Relaxed structures: Mg2CdZnO4

The Mg and Zn atoms of Mg2CdZnO4 were arranged in different patterns on the sites that they share. All patterns used one cell of 16 atoms with 6 of these sites, and the atoms and the lattice relaxed.

Mg2CdZnO4 (P3m1), P3m1 order with 10% unlike pairs, relaxed in PBE (VASP):
{"group": "P3m1", "cell": {"a": 3.363, "c": 21.843}, "sites": [["Cd", "1c", "2/3", "1/3", 0.2534], ["Cd", "1c", "2/3", "1/3", 0.7518], ["Mg", "1a", 0, 0, 0.118], ["Mg", "1a", 0, 0, 0.3817], ["Mg", "1a", 0, 0, 0.6166], ["Mg", "1c", "2/3", "1/3", 0.4991], ["O", "1a", 0, 0, 0.2086], ["O", "1a", 0, 0, 0.4724], ["O", "1a", 0, 0, 0.7072], ["O", "1a", 0, 0, 0.9741], ["O", "1c", "2/3", "1/3", 0.0929], ["O", "1c", "2/3", "1/3", 0.3564], ["O", "1c", "2/3", "1/3", 0.5897], ["O", "1c", "2/3", "1/3", 0.8549], ["Zn", "1a", 0, 0, 0.8823], ["Zn", "1c", "2/3", "1/3", 0.0015]]}
